Relaxed structures: MnFeCo3Ni3

In MnFeCo3Ni3, every Ni atom was replaced by Pd or Pt. Each began in the structure of MnFeCo3Ni3, and the atoms and the lattice relaxed within its symmetry.

MnFeCo3Pd3 (P4mm), spin-polarized, relaxed in PBEsol (VASP):
{"group": "P4mm", "cell": {"a": 3.731, "c": 7.18}, "sites": [["Co", "1b", 0.5, 0.5, 0.5249], ["Co", "2c", 0, 0.5, 0.744], ["Fe", "1a", 0, 0, 0.9691], ["Mn", "1a", 0, 0, 0.5136], ["Pd", "1b", 0.5, 0.5, 0.9855], ["Pd", "2c", 0, 0.5, 0.2595]]}

MnFeCo3Pt3 (P4mm), spin-polarized, relaxed in PBEsol (VASP):
{"group": "P4mm", "cell": {"a": 3.746, "c": 7.183}, "sites": [["Co", "1b", 0.5, 0.5, 0.5214], ["Co", "2c", 0, 0.5, 0.7434], ["Fe", "1a", 0, 0, 0.971], ["Mn", "1a", 0, 0, 0.5161], ["Pt", "1b", 0.5, 0.5, 0.9819], ["Pt", "2c", 0, 0.5, 0.2614]]}

MnFeCo3Pd3 (P4mm), held on the lattice of MnFeCo3Ni3, spin-polarized, relaxed in PBEsol (VASP):
{"group": "P4mm", "cell": {"a": 3.483, "c": 6.959}, "sites": [["Co", "1b", 0.5, 0.5, 0.5178], ["Co", "2c", 0, 0.5, 0.7385], ["Fe", "1a", 0, 0, 0.9763], ["Mn", "1a", 0, 0, 0.5227], ["Pd", "1b", 0.5, 0.5, 0.9839], ["Pd", "2c", 0, 0.5, 0.2611]]}
